Relaxed structures: Hf2CSe

Superlattices of Hf2CSe and Hf2CTe were built with (0001) interfaces. Each has n planes of Se and then n of Te, and n was varied. Indices refer to the conventional cell of the ordered crystal (R3m). Each stands free: its atoms and lattice relaxed, so the two kinds of layer share one in-plane lattice. The two pure crystals are given unstrained, in the same structure.

Hf2CSe (R3m), relaxed in r2SCAN:
{"group": "R3m", "cell": {"a": 3.415, "c": 18.801}, "sites": [["C", "3a", 0, 0, 0.5986], ["Hf", "3a", 0, 0, 0.0002], ["Hf", "3a", 0, 0, 0.2061], ["Se", "3a", 0, 0, 0.7693]]}

Hf2CSe (R3m), relaxed in HSE06:
{"group": "R3m", "cell": {"a": 3.408, "c": 18.791}, "sites": [["C", "3a", 0, 0, 0.5988], ["Hf", "3a", 0, 0, 0.0003], ["Hf", "3a", 0, 0, 0.2059], ["Se", "3a", 0, 0, 0.7692]]}

Hf2CSe (R3m), relaxed in HSE03:
{"group": "R3m", "cell": {"a": 3.409, "c": 18.81}, "sites": [["C", "3a", 0, 0, 0.599], ["Hf", "3a", 0, 0, 0.0002], ["Hf", "3a", 0, 0, 0.2058], ["Se", "3a", 0, 0, 0.7692]]}

Hf4C2TeSe (R3m), 1 + 1 superlattice, relaxed in PBEsol:
{"group": "R3m", "cell": {"a": 3.421, "c": 38.406}, "sites": [["C", "3a", 0, 0, 0.2972], ["C", "3a", 0, 0, 0.8026], ["Hf", "3a", 0, 0, 0.1068], ["Hf", "3a", 0, 0, 0.5018], ["Hf", "3a", 0, 0, 0.6011], ["Hf", "3a", 0, 0, 0.9959], ["Se", "3a", 0, 0, 0.8846], ["Te", "3a", 0, 0, 0.3842]]}

Hf4C2TeSe (R3m), 1 + 1 superlattice, relaxed in HSE06:
{"group": "R3m", "cell": {"a": 3.451, "c": 38.573}, "sites": [["C", "3a", 0, 0, 0.1978], ["C", "3a", 0, 0, 0.7031], ["Hf", "3a", 0, 0, 0.0039], ["Hf", "3a", 0, 0, 0.3985], ["Hf", "3a", 0, 0, 0.4983], ["Hf", "3a", 0, 0, 0.8931], ["Se", "3a", 0, 0, 0.1154], ["Te", "3a", 0, 0, 0.6157]]}

Hf4C2TeSe (R3m), 1 + 1 superlattice, relaxed in HSE03:
{"group": "R3m", "cell": {"a": 3.452, "c": 38.614}, "sites": [["C", "3a", 0, 0, 0.297], ["C", "3a", 0, 0, 0.8023], ["Hf", "3a", 0, 0, 0.1069], ["Hf", "3a", 0, 0, 0.5017], ["Hf", "3a", 0, 0, 0.6015], ["Hf", "3a", 0, 0, 0.996], ["Se", "3a", 0, 0, 0.8846], ["Te", "3a", 0, 0, 0.3843]]}

Hf4C2TeSe (R3m), 2 + 2 superlattice, relaxed in r2SCAN:
{"group": "R3m", "cell": {"a": 3.459, "c": 77.183}, "sites": [["C", "3a", 0, 0, 0.1004], ["C", "3a", 0, 0, 0.353], ["C", "3a", 0, 0, 0.6001], ["C", "3a", 0, 0, 0.8475], ["Hf", "3a", 0, 0, 0.0034], ["Hf", "3a", 0, 0, 0.1951], ["Hf", "3a", 0, 0, 0.2507], ["Hf", "3a", 0, 0, 0.4478], ["Hf", "3a", 0, 0, 0.4978], ["Hf", "3a", 0, 0, 0.7006], ["Hf", "3a", 0, 0, 0.7504], ["Hf", "3a", 0, 0, 0.9479], ["Se", "3a", 0, 0, 0.059], ["Se", "3a", 0, 0, 0.8063], ["Te", "3a", 0, 0, 0.3092], ["Te", "3a", 0, 0, 0.5565]]}

Hf4C2TeSe (R3m), 2 + 2 superlattice, relaxed in PBEsol:
{"group": "R3m", "cell": {"a": 3.421, "c": 76.798}, "sites": [["C", "3a", 0, 0, 0.1527], ["C", "3a", 0, 0, 0.4], ["C", "3a", 0, 0, 0.6472], ["C", "3a", 0, 0, 0.8999], ["Hf", "3a", 0, 0, 0.052], ["Hf", "3a", 0, 0, 0.2496], ["Hf", "3a", 0, 0, 0.2992], ["Hf", "3a", 0, 0, 0.5023], ["Hf", "3a", 0, 0, 0.552], ["Hf", "3a", 0, 0, 0.7493], ["Hf", "3a", 0, 0, 0.8048], ["Hf", "3a", 0, 0, 0.9966], ["Se", "3a", 0, 0, 0.1937], ["Se", "3a", 0, 0, 0.9409], ["Te", "3a", 0, 0, 0.4435], ["Te", "3a", 0, 0, 0.6907]]}

Hf2CTe (R3m), relaxed in PBEsol:
{"group": "R3m", "cell": {"a": 3.464, "c": 19.681}, "sites": [["C", "3a", 0, 0, 0.6001], ["Hf", "3a", 0, 0, 0.2105], ["Hf", "3a", 0, 0, 0.9952], ["Te", "3a", 0, 0, 0.7685]]}

Hf2CTe (R3m), relaxed in HSE06:
{"group": "R3m", "cell": {"a": 3.494, "c": 19.768}, "sites": [["C", "3a", 0, 0, 0.4005], ["Hf", "3a", 0, 0, 0.0046], ["Hf", "3a", 0, 0, 0.7893], ["Te", "3a", 0, 0, 0.2314]]}

Hf2CTe (R3m), relaxed in HSE03:
{"group": "R3m", "cell": {"a": 3.495, "c": 19.789}, "sites": [["C", "3a", 0, 0, 0.5996], ["Hf", "3a", 0, 0, 0.2107], ["Hf", "3a", 0, 0, 0.9953], ["Te", "3a", 0, 0, 0.7686]]}
